Relaxed structures: Pd6GeSi2

In Pd6GeSi2, every Pd atom was replaced by Ni or Ru. Each began in the structure of Pd6GeSi2, and the atoms and the lattice relaxed within its symmetry.

Pd6GeSi2 (P-62m), relaxed in rVV10 (Quantum ESPRESSO):
{"group": "P-62m", "cell": {"a": 6.649, "c": 3.551}, "sites": [["Ge", "1a", 0, 0, 0], ["Pd", "3f", 0, 0.6049, 0], ["Pd", "3g", 0, 0.2741, 0.5], ["Si", "2d", "1/3", "2/3", 0.5]]}

Pd6GeSi2 (P-62m), relaxed in OFR2 (VASP):
{"group": "P-62m", "cell": {"a": 6.53, "c": 3.487}, "sites": [["Ge", "1a", 0, 0, 0], ["Pd", "3f", 0, 0.6057, 0], ["Pd", "3g", 0, 0.2748, 0.5], ["Si", "2d", "1/3", "2/3", 0.5]]}

Pd6GeSi2 (P-62m), relaxed in HSE06 (our DFT code):
{"group": "P-62m", "cell": {"a": 6.535, "c": 3.489}, "sites": [["Ge", "1a", 0, 0, 0], ["Pd", "3f", 0, 0.605, 0], ["Pd", "3g", 0, 0.2739, 0.5], ["Si", "2d", "1/3", "2/3", 0.5]]}

Pd6GeSi2 (P-62m), relaxed in HISS (our DFT code):
{"group": "P-62m", "cell": {"a": 6.514, "c": 3.48}, "sites": [["Ge", "1a", 0, 0, 0], ["Pd", "3f", 0, 0.6044, 0], ["Pd", "3g", 0, 0.273, 0.5], ["Si", "2d", "1/3", "2/3", 0.5]]}

Pd6GeSi2 (P-62m), relaxed in WC (SIESTA):
{"group": "P-62m", "cell": {"a": 6.594, "c": 3.428}, "sites": [["Ge", "1a", 0, 0, 0], ["Pd", "3f", 0, 0.606, 0], ["Pd", "3g", 0, 0.2764, 0.5], ["Si", "2d", "1/3", "2/3", 0.5]]}

Ni6GeSi2 (P-62m), relaxed in r2SCAN (our DFT code):
{"group": "P-62m", "cell": {"a": 6.431, "c": 2.772}, "sites": [["Ge", "1a", 0, 0, 0], ["Ni", "3f", 0, 0.6222, 0], ["Ni", "3g", 0, 0.2963, 0.5], ["Si", "2d", "1/3", "2/3", 0.5]]}

Ni6GeSi2 (P-62m), relaxed in HSE06 (our DFT code) (doubtful: it relaxed to a cell whose proportions differ from the given one's by over 8%):
{"group": "P-62m", "cell": {"a": 6.194, "c": 3.022}, "sites": [["Ge", "1a", 0, 0, 0], ["Ni", "3f", 0, 0.6103, 0], ["Ni", "3g", 0, 0.2825, 0.5], ["Si", "2d", "1/3", "2/3", 0.5]]}

Ni6GeSi2 (P-62m), relaxed in HISS (our DFT code) (doubtful: it relaxed to a cell whose proportions differ from the given one's by over 8%):
{"group": "P-62m", "cell": {"a": 6.136, "c": 3.025}, "sites": [["Ge", "1a", 0, 0, 0], ["Ni", "3f", 0, 0.6089, 0], ["Ni", "3g", 0, 0.2804, 0.5], ["Si", "2d", "1/3", "2/3", 0.5]]}

Ru6GeSi2 (P-62m), relaxed in PBEsol (our DFT code):
{"group": "P-62m", "cell": {"a": 6.064, "c": 3.822}, "sites": [["Ge", "1a", 0, 0, 0], ["Ru", "3f", 0, 0.5886, 0], ["Ru", "3g", 0, 0.2593, 0.5], ["Si", "2d", "1/3", "2/3", 0.5]]}

Ru6GeSi2 (P-62m), relaxed in rVV10 (Quantum ESPRESSO):
{"group": "P-62m", "cell": {"a": 6.165, "c": 3.89}, "sites": [["Ge", "1a", 0, 0, 0], ["Ru", "3f", 0, 0.589, 0], ["Ru", "3g", 0, 0.2598, 0.5], ["Si", "2d", "1/3", "2/3", 0.5]]}

Ru6GeSi2 (P-62m), relaxed in r2SCAN (our DFT code):
{"group": "P-62m", "cell": {"a": 6.079, "c": 3.845}, "sites": [["Ge", "1a", 0, 0, 0], ["Ru", "3f", 0, 0.589, 0], ["Ru", "3g", 0, 0.2596, 0.5], ["Si", "2d", "1/3", "2/3", 0.5]]}

Ru6GeSi2 (P-62m), relaxed in OFR2 (VASP):
{"group": "P-62m", "cell": {"a": 6.073, "c": 3.833}, "sites": [["Ge", "1a", 0, 0, 0], ["Ru", "3f", 0, 0.5889, 0], ["Ru", "3g", 0, 0.2595, 0.5], ["Si", "2d", "1/3", "2/3", 0.5]]}

Ru6GeSi2 (P-62m), relaxed in HSE06 (our DFT code):
{"group": "P-62m", "cell": {"a": 6.041, "c": 3.83}, "sites": [["Ge", "1a", 0, 0, 0], ["Ru", "3f", 0, 0.5891, 0], ["Ru", "3g", 0, 0.2585, 0.5], ["Si", "2d", "1/3", "2/3", 0.5]]}

Ru6GeSi2 (P-62m), relaxed in HISS (our DFT code):
{"group": "P-62m", "cell": {"a": 6.016, "c": 3.807}, "sites": [["Ge", "1a", 0, 0, 0], ["Ru", "3f", 0, 0.5885, 0], ["Ru", "3g", 0, 0.2578, 0.5], ["Si", "2d", "1/3", "2/3", 0.5]]}

Ru6GeSi2 (P-62m), relaxed in WC (SIESTA):
{"group": "P-62m", "cell": {"a": 6.095, "c": 3.842}, "sites": [["Ge", "1a", 0, 0, 0], ["Ru", "3f", 0, 0.587, 0], ["Ru", "3g", 0, 0.2598, 0.5], ["Si", "2d", "1/3", "2/3", 0.5]]}

Ru6GeSi2 (P-62m), held on the lattice of Pd6GeSi2, spin-polarized, relaxed in PBEsol (our DFT code):
{"group": "P-62m", "cell": {"a": 6.535, "c": 3.454}, "sites": [["Ge", "1a", 0, 0, 0], ["Ru", "3f", 0, 0.5978, 0], ["Ru", "3g", 0, 0.2684, 0.5], ["Si", "2d", "1/3", "2/3", 0.5]]}

Ru6GeSi2 (P-62m), held on the lattice of Pd6GeSi2, spin-polarized, relaxed in r2SCAN (our DFT code) (doubtful):
{"group": "P-62m", "cell": {"a": 6.547, "c": 3.507}, "sites": [["Ge", "1a", 0, 0, 0], ["Ru", "3f", 0, 0.5987, 0], ["Ru", "3g", 0, 0.2678, 0.5], ["Si", "2d", "1/3", "2/3", 0.5]]}

Ru6GeSi2 (P-62m), held on the lattice of Pd6GeSi2, spin-polarized, relaxed in HSE06 (our DFT code) (doubtful):
{"group": "P-62m", "cell": {"a": 6.534, "c": 3.49}, "sites": [["Ge", "1a", 0, 0, 0], ["Ru", "3f", 0, 0.598, 0], ["Ru", "3g", 0, 0.2666, 0.5], ["Si", "2d", "1/3", "2/3", 0.5]]}
